Relaxed structures: InGaS2

In InGaS2, one In atom in 7 was replaced by Zn, Hg or Pb. All runs used one cell of 28 atoms, in which the atoms and the lattice relaxed.

InGaS2 (R3m), relaxed in PBE+D3(BJ) (VASP):
{"group": "R3m", "cell": {"a": 3.724, "c": 23.687}, "sites": [["Ga", "3a", 0, 0, 0.002], ["In", "3a", 0, 0, 0.8911], ["S", "3a", 0, 0, 0.1705], ["S", "3a", 0, 0, 0.3786]]}

Zn substituting for In in InGaS2 (R3m), 1 in 7, relaxed in PBE+D3(BJ) (VASP):
{"group": "R3", "cell": {"a": 9.864, "c": 23.087}, "sites": [["Ga", "3a", 0, 0, 0.7215], ["Ga", "9b", 0.0474, 0.2374, 0.3773], ["Ga", "9b", 0.1431, 0.7137, 0.7104], ["In", "9b", 0.0489, 0.2391, 0.4908], ["In", "9b", 0.1437, 0.7173, 0.8239], ["S", "3a", 0, 0, 0.333], ["S", "3a", 0, 0, 0.5455], ["S", "9b", 0.0474, 0.2381, 0.9996], ["S", "9b", 0.0502, 0.239, 0.2118], ["S", "9b", 0.1454, 0.7134, 0.3363], ["S", "9b", 0.1495, 0.7124, 0.5414], ["Zn", "3a", 0, 0, 0.8297]]}

Hg substituting for In in InGaS2 (R3m), 1 in 7, relaxed in PBE+D3(BJ) (VASP):
{"group": "R3", "cell": {"a": 9.904, "c": 23.18}, "sites": [["Ga", "3a", 0, 0, 0.2919], ["Ga", "9b", 0.0471, 0.8087, 0.9549], ["Ga", "9b", 0.1432, 0.4282, 0.288], ["Hg", "3a", 0, 0, 0.1837], ["In", "9b", 0.0477, 0.8052, 0.8416], ["In", "9b", 0.1434, 0.4245, 0.1745], ["S", "3a", 0, 0, 0.4555], ["S", "3a", 0, 0, 0.6648], ["S", "9b", 0.0473, 0.8099, 0.1205], ["S", "9b", 0.048, 0.8077, 0.3334], ["S", "9b", 0.1423, 0.4294, 0.4556], ["S", "9b", 0.1423, 0.4287, 0.6649]]}

Pb substituting for In in InGaS2 (R3m), 1 in 7, relaxed in PBE+D3(BJ) (VASP):
{"group": "R3", "cell": {"a": 9.919, "c": 23.741}, "sites": [["Ga", "3a", 0, 0, 0.7005], ["Ga", "9b", 0.0484, 0.2384, 0.3793], ["Ga", "9b", 0.1399, 0.7116, 0.7126], ["In", "9b", 0.0491, 0.2394, 0.4904], ["In", "9b", 0.1393, 0.7109, 0.8236], ["Pb", "3a", 0, 0, 0.8234], ["S", "3a", 0, 0, 0.3375], ["S", "3a", 0, 0, 0.543], ["S", "9b", 0.0439, 0.2366, 0.2096], ["S", "9b", 0.0446, 0.2367, 0.0041], ["S", "9b", 0.1326, 0.7177, 0.3324], ["S", "9b", 0.1349, 0.7161, 0.5479]]}
